Computed properties of Y6Ge3Se2S (C2/m)

This crystal was modelled from Y2GeTe (R-3m) by replacing Te by Se, then replacing 33.3% of the Se by S in an ordered pattern.

How was it computed?
Our DFT code relaxed the cell in r2SCAN, with our DFT code's soft PAW datasets, plane waves to 500 eV, Gaussian smearing of 0.1 eV. A copy was also relaxed with the hybrid HSE06 (our DFT code) and PBEsol (our DFT code).

Computing times, on virtual CPUs of a shared AMD EPYC server
Method | k-points | One run
r2SCAN (our DFT code) | 5×5×5 | 2.2 min on 1 CPU
PBEsol (our DFT code) | 5×5×5 | 70 s on 1 CPU
TPSS (VASP) | 5×5×5 | not given
HISS (our DFT code) | 5×5×5 | 96 s on 8 CPUs
HSE06 (our DFT code) | 5×5×5 | 97 s on 8 CPUs
One run is the wall time to compute the 12-atom cell from scratch, at fixed geometry with those k-points, plus any analysis of its bands, orbitals and charges, which differs between methods.

The formation energy's elemental references include the S8 molecule. HSE06 tends to make a metal's bands too wide and its moments too large, so a GGA is often nearer to measurement. The density of states is a broadened average over interpolated bands, and can be 20% or more from the value at the Fermi level itself.

Where are the atoms?
The crystal is monoclinic, C2/m (No. 12), with a = 7.116 Å, b = 12.325 Å, c = 7.146 Å, β = 109.4°. Its sites are Ge 4g (0, 0.1682, 0), 2b (0, 1/2, 0); Y 8j (0.249, 0.3358, 0.239), 4i (0.241, 0, 0.238); S 2c (0, 0, 1/2); Se 4h (0, 0.3335, 1/2).

What is known of its stability?
At 0 K, r2SCAN finds no imaginary vibration at the zone centre. Its r2SCAN energy of mixing from Y2GeSe and Y2GeS in the R-3m structure is +4 meV/atom.

What does the calculation predict?
Property | r2SCAN | HSE06 | PBEsol
Formation energy (eV/atom) | −1.667 | −1.618 | −1.489
Volume per atom (Å³) | 24.63 | 24.54 | 23.52
Bulk modulus (GPa) | n/a | n/a | 75
Density of states within 0.4 eV of E_F (states/eV per atom) | 0.22 | 0.16 | 0.29
Shear modulus (GPa) | n/a | n/a | 43
Debye temperature from elasticity (K) | n/a | n/a | 323

It has no band gap in r2SCAN, and the states at the Fermi level are mainly Y d and Ge p. It has none in HISS or HSE06 either.